Relaxed structures: Ta4Cr

The outermost plane of Ta on both faces of a (100) film of Ta4Cr was replaced by V, Nb or Hf. The film has 10 atoms in its cell. They relaxed, at the in-plane lattice that an earlier step gave it.

A (100) film of Ta4Cr, about 7 Å thick ({210} on the underlying cubic axes), relaxed in PBEsol:
10
Lattice="7.214 0 0 0 3.1556 0 0 0 19.6862" pbc="T T F"
Ta 0.56 1.578 6.725
Ta 5.593 0 7.378
Cr 3.704 1.578 8.192
Ta 1.538 0 8.669
Ta 6.542 1.578 9.54
Ta 4.279 0 10.146
Ta 2.069 1.578 11.018
Cr 7.117 0 11.494
Ta 5.228 1.578 12.308
Ta 3.047 0 12.961

A (100) film of Ta4Cr, about 7 Å thick ({210} on the underlying cubic axes), relaxed in r2SCAN:
10
Lattice="7.214 0 0 0 3.1556 0 0 0 19.6862" pbc="T T F"
Ta 0.55 1.578 6.683
Ta 5.58 0 7.358
Cr 3.693 1.578 8.173
Ta 1.552 0 8.644
Ta 6.551 1.578 9.541
Ta 4.27 0 10.145
Ta 2.055 1.578 11.042
Cr 7.128 0 11.513
Ta 5.241 1.578 12.328
Ta 3.057 0 13.003

A (100) film of Ta4Cr, about 7 Å thick ({210} on the underlying cubic axes), with V for the outermost Ta, spin-polarized, relaxed in PBEsol:
10
Lattice="7.214 0 0 0 3.1556 0 0 0 19.2372" pbc="T T F"
V 0.553 1.578 6.675
Ta 5.71 0 7.185
Cr 3.735 1.578 7.935
Ta 1.519 0 8.436
Ta 6.55 1.578 9.36
Ta 4.271 0 9.877
Ta 2.088 1.578 10.801
Cr 7.086 0 11.303
Ta 5.111 1.578 12.052
V 3.054 0 12.562

A (100) film of Ta4Cr, about 7 Å thick ({210} on the underlying cubic axes), with V for the outermost Ta, spin-polarized, relaxed in r2SCAN (doubtful):
10
Lattice="7.214 0 0 0 3.1556 0 0 0 19.2372" pbc="T T F"
V 0.682 1.578 6.484
Ta 5.831 0 7.086
Cr 3.655 1.578 7.872
Ta 1.471 0 8.446
Ta 6.515 1.578 9.288
Ta 4.306 0 9.949
Ta 2.136 1.578 10.791
Cr 7.166 0 11.365
Ta 4.99 1.578 12.151
V 2.925 0 12.754

A (100) film of Ta4Cr, about 7 Å thick ({210} on the underlying cubic axes), with Nb for the outermost Ta, relaxed in PBEsol:
10
Lattice="7.214 0 0 0 3.1556 0 0 0 19.2372" pbc="T T F"
Nb 0.603 1.578 6.51
Ta 5.624 0 7.159
Cr 3.731 1.578 7.96
Ta 1.535 0 8.445
Ta 6.544 1.578 9.326
Ta 4.277 0 9.911
Ta 2.072 1.578 10.792
Cr 7.09 0 11.277
Ta 5.197 1.578 12.078
Nb 3.004 0 12.727

A (100) film of Ta4Cr, about 7 Å thick ({210} on the underlying cubic axes), with Nb for the outermost Ta, relaxed in r2SCAN:
10
Lattice="7.214 0 0 0 3.1556 0 0 0 19.2372" pbc="T T F"
Nb 0.588 1.578 6.457
Ta 5.604 0 7.138
Cr 3.716 1.578 7.944
Ta 1.549 0 8.42
Ta 6.552 1.578 9.324
Ta 4.269 0 9.913
Ta 2.058 1.578 10.817
Cr 7.105 0 11.293
Ta 5.217 1.578 12.099
Nb 3.019 0 12.78

A (100) film of Ta4Cr, about 7 Å thick ({210} on the underlying cubic axes), with Hf for the outermost Ta, relaxed in PBEsol:
10
Lattice="7.214 0 0 0 3.1556 0 0 0 19.2372" pbc="T T F"
Hf 0.562 1.578 6.353
Ta 5.441 0 7.151
Cr 3.647 1.578 8.029
Ta 1.557 0 8.451
Ta 6.521 1.578 9.241
Ta 4.3 0 9.996
Ta 2.05 1.578 10.786
Cr 7.174 0 11.208
Ta 5.38 1.578 12.086
Hf 3.045 0 12.884

A (100) film of Ta4Cr, about 7 Å thick ({210} on the underlying cubic axes), with Hf for the outermost Ta, relaxed in r2SCAN:
10
Lattice="7.214 0 0 0 3.1556 0 0 0 19.2372" pbc="T T F"
Hf 0.558 1.578 6.303
Ta 5.422 0 7.124
Cr 3.631 1.578 8.007
Ta 1.576 0 8.426
Ta 6.526 1.578 9.236
Ta 4.295 0 10.001
Ta 2.031 1.578 10.811
Cr 7.19 0 11.23
Ta 5.399 1.578 12.113
Hf 3.049 0 12.934
